LaGaWO6 (P312)

LaGaWO6 was built from LaAlWO6 (P312) by replacing Al by Ga.

How was it computed?
The geometry is from HSE06 (VASP, 520 eV cutoff) under symmetry constraints. Single-point runs followed with RPA@r2SCAN (VASP). Values from r2SCAN (VASP) follow a separate relaxation.

Computing times, on virtual CPUs of a shared Intel Xeon server
Method | k-points | One run
HSE06 (VASP) | 3×3×3 | 3.9 min on 16 CPUs
r2SCAN (VASP) | 6×6×5 | 5.1 min on 1 CPU
revTPSS (VASP) | 6×6×5 | 36 min on 1 CPU
DD-RSH-CAM (VASP) | 4×4×3 | 13 min on 16 CPUs
G0W0@r2SCAN (VASP) | 3×3×3 | 18 min on 16 CPUs
evGW@r2SCAN (VASP) | 3×3×3 | 27 min on 16 CPUs
RPA@r2SCAN (VASP) | n/a | 82 min on 16 CPUs
G0W0+BSE (VASP) | 5×5×5 | 13 min on 16 CPUs
One run is the wall time to compute the 9-atom cell from scratch, at fixed geometry with those k-points, plus any analysis of its bands, orbitals and charges, which differs between methods. One run of DD-RSH-CAM (VASP) leaves out the run for its permittivity. Semilocal runs correct the energies, forces and stresses of HSE06 (VASP) for a coarse k-mesh, and a single run's time leaves them out. The time of a method with +BSE in its name includes its semilocal bands and screening, but not the run whose gap it borrows. The RPA's time for a cell covers about twenty starts of its program, on the primitive cell and several k-meshes, which count as one run.

Spin-orbit coupling is left out of the properties listed below, though the crystal holds W. The RPA's numerical error is about 5 meV per atom in a crystal with a clear gap and 15 in one without, or at times three times that, so it doesn't resolve smaller differences. The HSE06 k-mesh is coarse, which can put its gap about 0.05 eV off.

Where are the atoms?
The crystal is trigonal (P312). Its primitive cell in extended XYZ format, in Å:
9
Lattice="5.1583 0 0 -2.5792 4.4672 0 0 0 5.1734" pbc="T T T"
O 4.154 1.657 3.668
O 1.647 2.769 3.668
O 1.937 0.042 3.668
O 3.221 0.042 1.505
O 1.004 1.657 1.505
O 3.512 2.769 1.505
Ga 0 2.978 2.587
La 0 0 0
W 2.579 1.489 2.587

What is known of its stability?
At 0 K, the machine-learned potential PET-OMat-S finds no imaginary vibration in a supercell of 72 atoms.

What does the calculation predict?
Property | Method and value
Band gap (eV) | HSE06 gives 4.25, r2SCAN gives 3.15
Formation energy (eV/atom) | HSE06 gives −2.575, r2SCAN gives −2.739, RPA@r2SCAN gives −2.632
Volume per atom (Å³) | HSE06 gives 13.25, r2SCAN gives 13.30
Harmonic-mean electron mass (m_e) | r2SCAN gives 0.909

In HSE06 the gap is indirect; the conduction edge is mainly W d. evGW@r2SCAN tends to overestimate gaps. The self-consistent evGW@r2SCAN in the program VASP gives a band gap of 5.15 eV.